Relaxed structures: Rb2GeCl5Br

In Rb2GeCl5Br, a fraction x of the Rb atoms was replaced by Tl. Every composition used one cell of 9 atoms with 2 of these sites, and the atoms and the lattice relaxed.

Rb2GeCl5Br (I4mm), relaxed in PBEsol (our DFT code):
{"group": "I4mm", "cell": {"a": 7.096, "c": 9.957}, "sites": [["Br", "2a", 0, 0, 0.5025], ["Cl", "2a", 0, 0, 0.9824], ["Cl", "8c", 0.2304, 0.2304, 0.7506], ["Ge", "2a", 0, 0, 0.7513], ["Rb", "4b", 0, 0.5, 0.4999]]}

Rb2GeCl5Br (I4mm), relaxed in r2SCAN (our DFT code):
{"group": "I4mm", "cell": {"a": 7.153, "c": 10.056}, "sites": [["Br", "2a", 0, 0, 0.5043], ["Cl", "2a", 0, 0, 0.9806], ["Cl", "8c", 0.2289, 0.2289, 0.7506], ["Ge", "2a", 0, 0, 0.7514], ["Rb", "4b", 0, 0.5, 0.4999]]}

Rb2GeCl5Br (I4mm), relaxed in B3PW91 (VASP):
{"group": "I4mm", "cell": {"a": 7.337, "c": 10.352}, "sites": [["Br", "2a", 0, 0, 0.5109], ["Cl", "2a", 0, 0, 0.9742], ["Cl", "8c", 0.2228, 0.2228, 0.7507], ["Ge", "2a", 0, 0, 0.7517], ["Rb", "4b", 0, 0.5, 0.4994]]}

RbTlGeCl5Br (Imm2), relaxed in PBEsol (our DFT code):
{"group": "Imm2", "cell": {"a": 6.938, "b": 7.016, "c": 9.901}, "sites": [["Br", "2a", 0, 0, 0.5012], ["Cl", "2a", 0, 0, 0.984], ["Cl", "8e", 0.2351, 0.2328, 0.7505], ["Ge", "2a", 0, 0, 0.7516], ["Rb", "2b", 0, 0.5, 0.5012], ["Tl", "2b", 0, 0.5, 0.9984]]}

RbTlGeCl5Br (Imm2), relaxed in B3PW91 (VASP):
{"group": "Imm2", "cell": {"a": 7.195, "b": 7.275, "c": 10.306}, "sites": [["Br", "2a", 0, 0, 0.5101], ["Cl", "2a", 0, 0, 0.9758], ["Cl", "8e", 0.2266, 0.2245, 0.7511], ["Ge", "2a", 0, 0, 0.7524], ["Rb", "2b", 0, 0.5, 0.5003], ["Tl", "2b", 0, 0.5, 0.9957]]}

Tl2GeCl5Br (I4mm), relaxed in PBEsol (our DFT code):
{"group": "I4mm", "cell": {"a": 6.869, "c": 9.858}, "sites": [["Br", "2a", 0, 0, 0.5007], ["Cl", "2a", 0, 0, 0.9859], ["Cl", "8c", 0.2372, 0.2372, 0.7509], ["Ge", "2a", 0, 0, 0.7522], ["Tl", "4b", 0, 0.5, 0.498]]}

Tl2GeCl5Br (I4mm), relaxed in r2SCAN (our DFT code):
{"group": "I4mm", "cell": {"a": 6.989, "c": 10.005}, "sites": [["Br", "2a", 0, 0, 0.5034], ["Cl", "2a", 0, 0, 0.9828], ["Cl", "8c", 0.2335, 0.2335, 0.7508], ["Ge", "2a", 0, 0, 0.7523], ["Tl", "4b", 0, 0.5, 0.4983]]}

Tl2GeCl5Br (I4mm), relaxed in B3PW91 (VASP):
{"group": "I4mm", "cell": {"a": 7.143, "c": 10.288}, "sites": [["Br", "2a", 0, 0, 0.5111], ["Cl", "2a", 0, 0, 0.9781], ["Cl", "8c", 0.2281, 0.2281, 0.7527], ["Ge", "2a", 0, 0, 0.7542], ["Tl", "4b", 0, 0.5, 0.4922]]}
